Relaxed structures: Na2MoO4

In Na2MoO4, one Mo atom in 4 was replaced by V, Nb or W. All runs used one cell of 28 atoms, in which the atoms and the lattice relaxed.

Na2MoO4 (started in I41/amd), relaxed in PBE (VASP):
{"group": "Fd-3m", "origin": 2, "cell": {"a": 9.217}, "sites": [["Mo", "8b", 0.125, 0.125, 0.625], ["Na", "16c", 0, 0, 0], ["O", "32e", 0.0131, 0.0131, 0.7369]]}

V substituting for Mo in Na2MoO4 (I41/amd), 1 in 4, spin-polarized, relaxed in r2SCAN (VASP):
{"group": "P-4m2", "cell": {"a": 6.39, "c": 9.014}, "sites": [["Mo", "1b", 0.5, 0.5, 0], ["Mo", "2g", 0, 0.5, 0.2503], ["Na", "4j", 0, 0.2479, 0.8725], ["Na", "4k", 0.2485, 0.5, 0.6223], ["O", "4j", 0, 0.2221, 0.6078], ["O", "4j", 0, 0.2737, 0.136], ["O", "4k", 0.2283, 0.5, 0.363], ["O", "4k", 0.273, 0.5, 0.886], ["V", "1d", 0, 0, 0.5]]}

V substituting for Mo in Na2MoO4 (I41/amd), 1 in 4, spin-polarized, relaxed in PBE (VASP):
{"group": "P-4m2", "cell": {"a": 6.498, "c": 9.185}, "sites": [["Mo", "1b", 0.5, 0.5, 0], ["Mo", "2g", 0, 0.5, 0.2505], ["Na", "4j", 0, 0.2486, 0.8733], ["Na", "4k", 0.2489, 0.5, 0.6235], ["O", "4j", 0, 0.219, 0.6075], ["O", "4j", 0, 0.2763, 0.1376], ["O", "4k", 0.2256, 0.5, 0.3618], ["O", "4k", 0.2755, 0.5, 0.8876], ["V", "1d", 0, 0, 0.5]]}

Nb substituting for Mo in Na2MoO4 (I41/amd), 1 in 4, spin-polarized, relaxed in r2SCAN (VASP):
{"group": "P-4m2", "cell": {"a": 6.417, "c": 9.107}, "sites": [["Mo", "1b", 0.5, 0.5, 0], ["Mo", "2g", 0, 0.5, 0.2496], ["Na", "4j", 0, 0.2528, 0.8749], ["Na", "4k", 0.249, 0.5, 0.6269], ["Nb", "1d", 0, 0, 0.5], ["O", "4j", 0, 0.2358, 0.618], ["O", "4j", 0, 0.2745, 0.1367], ["O", "4k", 0.2265, 0.5, 0.3626], ["O", "4k", 0.2738, 0.5, 0.8875]]}

Nb substituting for Mo in Na2MoO4 (I41/amd), 1 in 4, spin-polarized, relaxed in PBE (VASP):
{"group": "P-4m2", "cell": {"a": 6.531, "c": 9.268}, "sites": [["Mo", "1b", 0.5, 0.5, 0], ["Mo", "2g", 0, 0.5, 0.249], ["Na", "4j", 0, 0.2514, 0.8743], ["Na", "4k", 0.2488, 0.5, 0.6262], ["Nb", "1d", 0, 0, 0.5], ["O", "4j", 0, 0.2327, 0.6166], ["O", "4j", 0, 0.2769, 0.1377], ["O", "4k", 0.2236, 0.5, 0.3606], ["O", "4k", 0.2765, 0.5, 0.8889]]}

W substituting for Mo in Na2MoO4 (I41/amd), 1 in 4, relaxed in r2SCAN (VASP) (doubtful):
{"group": "P-4m2", "cell": {"a": 6.406, "c": 9.065}, "sites": [["Mo", "1b", 0.5, 0.5, 0], ["Mo", "2g", 0, 0.5, 0.2497], ["Na", "4j", 0, 0.2503, 0.8752], ["Na", "4k", 0.25, 0.5, 0.6255], ["O", "4j", 0, 0.2285, 0.6144], ["O", "4j", 0, 0.2734, 0.1366], ["O", "4k", 0.2263, 0.5, 0.3631], ["O", "4k", 0.2735, 0.5, 0.8868], ["W", "1d", 0, 0, 0.5]]}

W substituting for Mo in Na2MoO4 (I41/amd), 1 in 4, relaxed in PBE (VASP):
{"group": "P-4m2", "cell": {"a": 6.522, "c": 9.225}, "sites": [["Mo", "1b", 0.5, 0.5, 0], ["Mo", "2g", 0, 0.5, 0.2497], ["Na", "4j", 0, 0.2504, 0.8751], ["Na", "4k", 0.2499, 0.5, 0.6254], ["O", "4j", 0, 0.226, 0.6131], ["O", "4j", 0, 0.2761, 0.138], ["O", "4k", 0.2235, 0.5, 0.3617], ["O", "4k", 0.2763, 0.5, 0.8882], ["W", "1d", 0, 0, 0.5]]}
